Relaxed structures: Cs2AgGaCl6

In Cs2AgGaCl6, every Ag atom was replaced by Li, Cu, Au or Tl. Each began in the structure of Cs2AgGaCl6, and the atoms and the lattice relaxed within its symmetry.

Cs2AgGaCl6 (Fm-3m), relaxed in PBEsol (GPAW):
{"group": "Fm-3m", "cell": {"a": 10.143}, "sites": [["Ag", "4b", 0, 0, 0.5], ["Cl", "24e", 0, 0, 0.2364], ["Cs", "8c", 0.25, 0.25, 0.25], ["Ga", "4a", 0, 0, 0]]}

Cs2CuGaCl6 (Fm-3m), unstable to distortion according to a learned potential, relaxed in PBEsol (GPAW):
{"group": "Fm-3m", "cell": {"a": 9.886}, "sites": [["Cl", "24e", 0, 0, 0.2465], ["Cs", "8c", 0.25, 0.25, 0.25], ["Cu", "4b", 0, 0, 0.5], ["Ga", "4a", 0, 0, 0]]}

Cs2AuGaCl6 (Fm-3m), unstable to distortion according to a learned potential, relaxed in PBEsol (GPAW):
{"group": "Fm-3m", "cell": {"a": 10.152}, "sites": [["Au", "4b", 0, 0, 0.5], ["Cl", "24e", 0, 0, 0.2384], ["Cs", "8c", 0.25, 0.25, 0.25], ["Ga", "4a", 0, 0, 0]]}

Cs2TlGaCl6 (Fm-3m), relaxed in PBEsol (GPAW):
{"group": "Fm-3m", "cell": {"a": 10.684}, "sites": [["Cl", "24e", 0, 0, 0.2228], ["Cs", "8c", 0.25, 0.25, 0.25], ["Ga", "4a", 0, 0, 0], ["Tl", "4b", 0, 0, 0.5]]}

Cs2AuGaCl6 (Fm-3m), held on the lattice of Cs2AgGaCl6, relaxed in PBEsol (GPAW):
{"group": "Fm-3m", "cell": {"a": 10.143}, "sites": [["Au", "4b", 0, 0, 0.5], ["Cl", "24e", 0, 0, 0.2384], ["Cs", "8c", 0.25, 0.25, 0.25], ["Ga", "4a", 0, 0, 0]]}
